Relaxed structures: HfVMo2N2

In HfVMo2N2, every Mo atom was replaced by Al, Cr, Nb or W. Each began in the structure of HfVMo2N2, and the atoms and the lattice relaxed within its symmetry.

HfVMo2N2 (Amm2), unstable to distortion according to a learned potential, relaxed in PBEsol (our DFT code):
{"group": "Amm2", "cell": {"a": 2.996, "b": 7.048, "c": 7.022}, "sites": [["Hf", "2a", 0, 0, 0.7114], ["Mo", "4e", 0.5, 0.2123, 0.9993], ["N", "2a", 0, 0, 0.022], ["N", "2b", 0.5, 0, 0.4762], ["V", "2a", 0, 0, 0.2919]]}

HfVAl2N2 (Amm2), unstable to distortion according to a learned potential, relaxed in r2SCAN (VASP):
{"group": "Amm2", "cell": {"a": 2.995, "b": 6.95, "c": 7.044}, "sites": [["Al", "4e", 0.5, 0.2066, 0.9967], ["Hf", "2a", 0, 0, 0.7118], ["N", "2a", 0, 0, 0.0189], ["N", "2b", 0.5, 0, 0.4815], ["V", "2a", 0, 0, 0.2945]]}

HfVAl2N2 (Amm2), unstable to distortion according to a learned potential, relaxed in HSE06 (our DFT code):
{"group": "Amm2", "cell": {"a": 2.993, "b": 7.089, "c": 6.94}, "sites": [["Al", "4e", 0.5, 0.2065, 0.9969], ["Hf", "2a", 0, 0, 0.7102], ["N", "2a", 0, 0, 0.0218], ["N", "2b", 0.5, 0, 0.4764], ["V", "2a", 0, 0, 0.2978]]}

HfVCr2N2 (Amm2), spin-polarized, relaxed in r2SCAN (VASP) (doubtful):
{"group": "Amm2", "cell": {"a": 2.988, "b": 6.621, "c": 7.115}, "sites": [["Cr", "4e", 0.5, 0.1994, 0.998], ["Hf", "2a", 0, 0, 0.7111], ["N", "2a", 0, 0, 0.017], ["N", "2b", 0.5, 0, 0.4841], ["V", "2a", 0, 0, 0.2918]]}

HfVNb2N2 (Amm2), unstable to distortion according to a learned potential, relaxed in r2SCAN (VASP):
{"group": "Amm2", "cell": {"a": 3.081, "b": 7.341, "c": 7.044}, "sites": [["Hf", "2a", 0, 0, 0.7083], ["N", "2a", 0, 0, 0.0195], ["N", "2b", 0.5, 0, 0.4811], ["Nb", "4e", 0.5, 0.2129, 0.9988], ["V", "2a", 0, 0, 0.2934]]}

HfVNb2N2 (Amm2), unstable to distortion according to a learned potential, relaxed in HSE06 (our DFT code):
{"group": "Amm2", "cell": {"a": 3.09, "b": 7.266, "c": 7.013}, "sites": [["Hf", "2a", 0, 0, 0.7093], ["N", "2a", 0, 0, 0.0222], ["N", "2b", 0.5, 0, 0.4809], ["Nb", "4e", 0.5, 0.2137, 0.9977], ["V", "2a", 0, 0, 0.2922]]}

HfVW2N2 (Amm2), unstable to distortion according to a learned potential, relaxed in r2SCAN (VASP):
{"group": "Amm2", "cell": {"a": 2.984, "b": 7.153, "c": 7.089}, "sites": [["Hf", "2a", 0, 0, 0.7135], ["N", "2a", 0, 0, 0.021], ["N", "2b", 0.5, 0, 0.4785], ["V", "2a", 0, 0, 0.2904], ["W", "4e", 0.5, 0.2166, 0.9983]]}

HfVW2N2 (Amm2), unstable to distortion according to a learned potential, relaxed in HSE06 (our DFT code):
{"group": "Amm2", "cell": {"a": 2.973, "b": 7.132, "c": 7.036}, "sites": [["Hf", "2a", 0, 0, 0.7133], ["N", "2a", 0, 0, 0.0222], ["N", "2b", 0.5, 0, 0.4758], ["V", "2a", 0, 0, 0.2905], ["W", "4e", 0.5, 0.217, 0.9991]]}

HfVCr2N2 (Amm2), held on the lattice of HfVMo2N2, spin-polarized, relaxed in PBEsol (our DFT code):
{"group": "Amm2", "cell": {"a": 2.996, "b": 7.047, "c": 7.022}, "sites": [["Cr", "4e", 0.5, 0.1964, 0.9997], ["Hf", "2a", 0, 0, 0.7076], ["N", "2a", 0, 0, 0.0199], ["N", "2b", 0.5, 0, 0.4795], ["V", "2a", 0, 0, 0.2936]]}

HfVCr2N2 (Amm2), held on the lattice of HfVMo2N2, spin-polarized, relaxed in r2SCAN (VASP) (doubtful):
{"group": "Amm2", "cell": {"a": 3.012, "b": 7.154, "c": 7.011}, "sites": [["Cr", "4e", 0.5, 0.1996, 0.0008], ["Hf", "2a", 0, 0, 0.7075], ["N", "2a", 0, 0, 0.0137], ["N", "2b", 0.5, 0, 0.4844], ["V", "2a", 0, 0, 0.293]]}
